Crystal record: Mo2PtNi (P4/mmm)

This crystal was modelled from Mo2RuNi (P4/mmm) by replacing Ru by Pt.

Method
r2SCAN: meta-GGA DFT (our DFT code), gave the structure
PBEsol: plane-wave DFT (our DFT code), relaxed for itself

Computing times, on virtual CPUs of a shared AMD EPYC server
Method | k-points | One run
r2SCAN (our DFT code) | 9×9×9 | 22 s on 1 CPU
PBEsol (our DFT code) | 9×9×9 | 16 s on 1 CPU
rMS-RPBEl (VASP) | 9×9×9 | not given
r2SCAN+rVV10 (our DFT code) | 9×9×9 | 11 s on 1 CPU
HSE06 (our DFT code) | 7×7×7 | 38 s on 2 CPUs
RPA@r2SCAN (VASP) | n/a | not given
One run is the wall time to compute the 4-atom cell from scratch, at fixed geometry with those k-points, plus any analysis of its bands, orbitals and charges, which differs between methods. The RPA's time for a cell covers about twenty starts of its program, on the primitive cell and several k-meshes, which count as one run.

The properties listed below are for a state with no moment on Ni. The plasma energy is the unscreened one, from the bands' slopes on the Fermi surface, which was sampled on a fine grid of its own, and not on the k-mesh. It is not the plasmon's energy, which is shifted by transitions between bands. Among metals that have been measured, Drude fits to optical data mostly come within 10% of such values for simple and noble metals. They are up to about 40% lower for transition metals and their compounds, and lower still for strongly correlated ones. The mean over directions is a root mean square. Spin-orbit coupling can matter with Pt: in tests on metals with 5d elements, it lowered the plasma energy by 5% typically and 17% at most. The product ρλ of resistivity and mean free path follows from the Fermi surface alone, which was sampled on a fine grid of its own, and not on the k-mesh. It assumes one mean free path λ for all electrons, and gives neither ρ nor λ by itself. The smaller it is, the less resistivity a thin film's or wire's surfaces add. As a guide to real films it is rough: among metals that have been measured, fits to resistivity against thickness match it for some, and are larger for most, at times tenfold. The mean over directions is a harmonic one. Spin-orbit coupling can matter with Pt: in tests on W and Pt, it raised ρλ by 10 to 25%.

Structure
data_Mo2PtNi
_symmetry_space_group_name_H-M 'P4/mmm'
_symmetry_Int_Tables_number 123
_cell_length_a 3.731
_cell_length_b 3.731
_cell_length_c 4.047
_cell_angle_alpha 90
_cell_angle_beta 90
_cell_angle_gamma 90
loop_
_atom_site_label
_atom_site_fract_x
_atom_site_fract_y
_atom_site_fract_z
Ni1 0 0 0
Mo1 0 0.5 0.5
Pt1 0.5 0.5 0

Stability
At 0 K, PBEsol finds an imaginary vibration in a supercell of 256 atoms, which may only come from too few k-points, though PBEsol in the program VASP finds no imaginary vibration at the zone centre. The RPA's numerical error is about 5 meV per atom in a crystal with a clear gap and 15 in one without, or at times three times that, so it doesn't resolve smaller differences. Its formation energies count from magnetic elements whose own energies can be 0.1 to 0.2 eV per atom off. In RPA@r2SCAN (VASP), at the r2SCAN geometry, this crystal's formation energy from the elements is −0.121 eV/atom.

Properties
Method | Formation energy (eV/atom) | Volume per atom (Å³) | Drude plasma energy (mean over directions), in eV | Resistivity times mean free path, ρλ (mean over directions), in 10⁻¹⁶ Ω m²
r2SCAN | −0.129 | 14.08 | 5.59 | 8.67
PBEsol | −0.164 | 13.87 | 5.90 | 7.35

It has no band gap in r2SCAN, and the states at the Fermi level are mainly Mo d and Ni d. It has none in HSE06 either.